Monoclinic SnGe4O5 from first principles

SnGe4O5 was modelled from SnGe4Se5 (C2/m) by replacing Se by O.

GPAW relaxed the cell in PBEsol, with GPAW's PBE PAW data sets, plane waves to 800 eV, Gaussian smearing of 0.02 eV. A copy was also relaxed with the machine-learned potential SevenNet-l3i5.

Computing times, on virtual CPUs of a shared Intel Xeon server
Method | k-points | One run
PBEsol (GPAW) | 9×9×9 | 14 min on 8 CPUs
HSE06 (VASP) | 5×5×5 | not given
SevenNet-l3i5 | n/a | under 1 s on 1 CPU
One run is the wall time to compute the 10-atom cell from scratch, at fixed geometry with those k-points, plus any analysis of its bands, orbitals and charges, which differs between methods.

An atom moved by 1.8 Å as the cell relaxed, so its bonds may not be those that it was built with. The cell's proportions changed by 107% as it relaxed. A machine-learned potential finds that this structure, once disturbed, distorts and gains at least 42 meV per atom.

Method | Formation energy (eV/atom) | Volume per atom (Å³) | Bulk modulus (GPa)
PBEsol | −1.084 | 14.06 | n/a
SevenNet-l3i5 | −1.021 | 13.59 | 38

It has no band gap in PBEsol.

At 0 K, SevenNet-l3i5 finds it unstable, with imaginary vibration at the zone centre (down to 121i cm⁻¹).

{"space_group": "C2/m (No. 12)", "abc_angstrom": [12.271, 3.038, 8.498], "angles": [90, 117.43, 90], "sites": [["Ge", "4i", 0.3911, 0, 0.5945], ["Ge", "4i", 0.1724, 0, 0.7832], ["O", "2d", 0, 0.5, 0.5], ["O", "4i", 0.2165, 0, 0.1344], ["O", "4i", 0.193, 0, 0.5624], ["Sn", "2a", 0, 0, 0]]}